Relaxed structures: ZrTi2GeO8

In ZrTi2GeO8, every Ti atom was replaced by Si or Hf. Each began in the structure of ZrTi2GeO8, and the atoms and the lattice relaxed within its symmetry.

ZrSi2GeO8 (Cm), unstable to distortion according to a learned potential, relaxed in PBEsol (VASP):
{"group": "Cm", "cell": {"a": 9.756, "b": 3.693, "c": 7.444, "beta": 110.03}, "sites": [["Ge", "2a", 0.2365, 0, 0.8519], ["O", "2a", 0.0359, 0, 0.7507], ["O", "2a", 0.0582, 0, 0.3], ["O", "2a", 0.2076, 0, 0.5931], ["O", "2a", 0.2257, 0, 0.1284], ["O", "2a", 0.2659, 0.5, 0.8888], ["O", "2a", 0.3082, 0.5, 0.4054], ["O", "2a", 0.4345, 0, 0.9541], ["O", "2a", 0.4583, 0, 0.48], ["Si", "2a", 0.0042, 0, 0.5012], ["Si", "2a", 0.2638, 0, 0.3826], ["Zr", "2a", 0.0011, 0, 0.0139]]}

ZrHf2GeO8 (Cm), relaxed in r2SCAN (VASP):
{"group": "Cm", "cell": {"a": 11.047, "b": 3.927, "c": 7.773, "beta": 110.84}, "sites": [["Ge", "2a", 0.258, 0.5, 0.1255], ["Hf", "2a", 0.243, 0.5, 0.6248], ["Hf", "2a", 0.4918, 0.5, 0.4966], ["O", "2a", 0.0394, 0.5, 0.526], ["O", "2a", 0.0739, 0.5, 0.035], ["O", "2a", 0.1956, 0, 0.5937], ["O", "2a", 0.22, 0, 0.1088], ["O", "2a", 0.2871, 0.5, 0.3832], ["O", "2a", 0.2907, 0.5, 0.9043], ["O", "2a", 0.4437, 0.5, 0.2193], ["O", "2a", 0.4448, 0.5, 0.7259], ["Zr", "2a", 0.012, 0, 0.0069]]}

ZrHf2GeO8 (Cm), relaxed in PBEsol (VASP):
{"group": "Cm", "cell": {"a": 11.061, "b": 3.92, "c": 7.764, "beta": 110.83}, "sites": [["Ge", "2a", 0.2577, 0.5, 0.1253], ["Hf", "2a", 0.2433, 0.5, 0.6242], ["Hf", "2a", 0.4924, 0.5, 0.4974], ["O", "2a", 0.0403, 0.5, 0.5278], ["O", "2a", 0.0732, 0.5, 0.0346], ["O", "2a", 0.1955, 0, 0.5925], ["O", "2a", 0.2182, 0, 0.1078], ["O", "2a", 0.2879, 0.5, 0.3843], ["O", "2a", 0.292, 0.5, 0.9042], ["O", "2a", 0.4438, 0.5, 0.2196], ["O", "2a", 0.4447, 0.5, 0.726], ["Zr", "2a", 0.011, 0, 0.0064]]}

ZrHf2GeO8 (Cm), held on the lattice of ZrTi2GeO8, relaxed in r2SCAN (VASP):
{"group": "Cm", "cell": {"a": 10.638, "b": 3.808, "c": 7.576, "beta": 110.89}, "sites": [["Ge", "2a", 0.2589, 0.5, 0.1262], ["Hf", "2a", 0.2424, 0.5, 0.625], ["Hf", "2a", 0.4902, 0.5, 0.496], ["O", "2a", 0.0359, 0.5, 0.5461], ["O", "2a", 0.0725, 0.5, 0.0316], ["O", "2a", 0.1964, 0, 0.5756], ["O", "2a", 0.2276, 0, 0.1113], ["O", "2a", 0.2814, 0.5, 0.379], ["O", "2a", 0.2885, 0.5, 0.9037], ["O", "2a", 0.4461, 0.5, 0.728], ["O", "2a", 0.4473, 0.5, 0.221], ["Zr", "2a", 0.0128, 0, 0.0065]]}

ZrHf2GeO8 (Cm), held on the lattice of ZrTi2GeO8, relaxed in PBEsol (VASP):
{"group": "Cm", "cell": {"a": 10.65, "b": 3.797, "c": 7.554, "beta": 110.78}, "sites": [["Ge", "2a", 0.2589, 0.5, 0.1262], ["Hf", "2a", 0.2421, 0.5, 0.6242], ["Hf", "2a", 0.4909, 0.5, 0.4969], ["O", "2a", 0.037, 0.5, 0.5541], ["O", "2a", 0.0723, 0.5, 0.0317], ["O", "2a", 0.1955, 0, 0.5683], ["O", "2a", 0.226, 0, 0.11], ["O", "2a", 0.2828, 0.5, 0.3798], ["O", "2a", 0.2895, 0.5, 0.9036], ["O", "2a", 0.4451, 0.5, 0.7279], ["O", "2a", 0.4476, 0.5, 0.2213], ["Zr", "2a", 0.0123, 0, 0.006]]}
